Relaxed structures: MoS2

In a sheet of MoS2, one Mo atom in 12 was replaced by V, Sb or Bi. All runs used one cell of 36 atoms, in which the atoms and the in-plane lattice relaxed.

Sb substituting for Mo in a sheet of MoS2, 1 in 12, relaxed in PBE (Quantum ESPRESSO):
36
Lattice="0 11.2368 0 -9.7314 -5.6184 0 0 0 16.126" pbc="T T F"
S -6.519 -1.891 6.533
S -3.312 -1.913 6.5
S -1.797 0.835 6.512
S -4.934 0.897 6.5
S -8.109 1.015 6.5
S -6.419 3.706 6.5
S -3.212 3.728 6.533
S 0 3.948 6.512
S -7.934 6.454 6.512
S -4.797 6.515 6.5
S -1.622 6.634 6.5
S 0 9.4 6.533
Mo -4.907 -0.96 8.063
Mo -8.089 -0.811 8.063
Mo -3.362 1.828 8.063
Mo -6.488 1.873 8.063
Sb 0 1.873 8.063
Mo -8.011 4.602 8.063
Mo -4.825 4.658 8.063
Mo -1.642 4.807 8.063
Mo -6.369 7.446 8.063
Mo -3.244 7.491 8.063
Mo 0 7.538 8.063
Mo -1.72 10.22 8.063
S -6.519 -1.891 9.594
S -3.312 -1.913 9.626
S -1.797 0.835 9.615
S -4.934 0.897 9.626
S -8.109 1.015 9.626
S -6.419 3.706 9.626
S -3.212 3.728 9.594
S 0 3.948 9.615
S -7.934 6.454 9.615
S -4.797 6.515 9.626
S -1.622 6.634 9.626
S 0 9.4 9.594

Bi substituting for Mo in a sheet of MoS2, 1 in 12, relaxed in PBE (Quantum ESPRESSO):
36
Lattice="0 11.2962 0 -9.7828 -5.6481 0 0 0 16.126" pbc="T T F"
S -6.575 -1.913 6.54
S -3.354 -1.935 6.506
S -1.897 0.788 6.48
S -4.983 0.886 6.506
S -8.154 1.048 6.506
S -6.428 3.713 6.506
S -3.208 3.735 6.54
S 0 4.073 6.48
S -7.886 6.436 6.48
S -4.8 6.535 6.506
S -1.629 6.696 6.506
S 0 9.475 6.54
Mo -4.958 -0.98 8.063
Mo -8.146 -0.789 8.063
Mo -3.396 1.812 8.063
Mo -6.522 1.883 8.063
Bi 0 1.883 8.063
Mo -8.024 4.625 8.063
Mo -4.825 4.669 8.063
Mo -1.636 4.859 8.063
Mo -6.387 7.46 8.063
Mo -3.261 7.531 8.063
Mo 0 7.607 8.063
Mo -1.759 10.274 8.063
S -6.575 -1.913 9.586
S -3.354 -1.935 9.621
S -1.897 0.788 9.646
S -4.983 0.886 9.621
S -8.154 1.048 9.621
S -6.428 3.713 9.621
S -3.208 3.735 9.586
S 0 4.073 9.646
S -7.886 6.436 9.646
S -4.8 6.535 9.621
S -1.629 6.696 9.621
S 0 9.475 9.586
